Computed properties of Hf8Co4As3P (Cm)

Hf8Co4As3P was built from Hf2NiP (P21/m) by replacing 75% of the P by As in an ordered pattern, then replacing Ni by Co.

Structure relaxed by r2SCAN in a DFT program. Also run on that structure: the hybrid HSE06. Relaxed separately: PBEsol.

Computing times, on virtual CPUs of a shared AMD EPYC server
Method | k-points | One run
r2SCAN | 6×6×5 | 2.7 min on 4 CPUs
PBEsol | 6×6×5 | 2.7 min on 2 CPUs
r2SCAN+rVV10 | 6×6×5 | 2.7 min on 2 CPUs
HSE06 | 6×6×5 | 3.5 min on 16 CPUs
PBEsol+DMFT (w2dynamics) | 6×6×6 | not given
One run is the wall time to compute the 16-atom cell from scratch, at fixed geometry with those k-points, plus any analysis of its bands, orbitals and charges, which differs between methods. DMFT's k-points and times are for primitive cells, which can have fewer atoms, and one run covers its bands and all the iterations of its loop.

The properties listed below are for a state with no moment on Co. The formation energy's elemental references include orthorhombic P. HSE06 tends to make a metal's bands too wide and its moments too large, so a GGA is often nearer to measurement. The density of states is a broadened average over interpolated bands, and can be 20% or more from the value at the Fermi level itself.

The crystal is monoclinic (Cm). Its primitive cell in extended XYZ format, in Å:
16
Lattice="2.2294 -5.9717 -0.0492 6.3743 -0.0138 -0.0492 -2.2658 1.5763 7.0858" pbc="T T T"
As 2.71 -0.775 2.031
As 7.007 -3.775 1.982
As 3.631 -3.631 4.948
P -0.647 -0.655 5.026
Co 5.86 -2.936 5.51
Co 1.525 0.009 5.559
Co 4.76 -4.417 1.407
Co 0.463 -1.427 1.459
Hf 4.853 -2.229 2.887
Hf 2.741 -5.264 2.887
Hf 3.606 0.807 4.146
Hf 1.487 -2.139 4.14
Hf 3.592 -1.365 6.594
Hf 1.493 -4.382 6.594
Hf 4.845 -0.055 0.367
Hf 2.777 -3.037 0.361

Method | Formation energy (eV/atom) | Volume per atom (Å³) | Density of states within 0.4 eV of E_F (states/eV per atom)
r2SCAN | −0.804 | 16.78 | 0.62
HSE06 | n/a | n/a | 0.47
PBEsol | −0.842 | 16.42 | 0.72

It has no band gap in r2SCAN, and the states at the Fermi level are mainly Hf d and Co d. It has none in HSE06 either. Dynamical mean-field theory (PBEsol+DMFT in w2dynamics; U = 7.3 eV and J = 0.88 eV on Co d; a static U of 2 eV on As p and 2 eV on P p) describes the paramagnet at 600 K. Such results depend on U and J, and some true Mott insulators stay metals. The paramagnet is a Fermi liquid. It has a mass enhancement of 1.1 and no large unscreened d moment.

At 0 K, the machine-learned potential PET-OMat-S finds no imaginary vibration in a supercell of 64 atoms.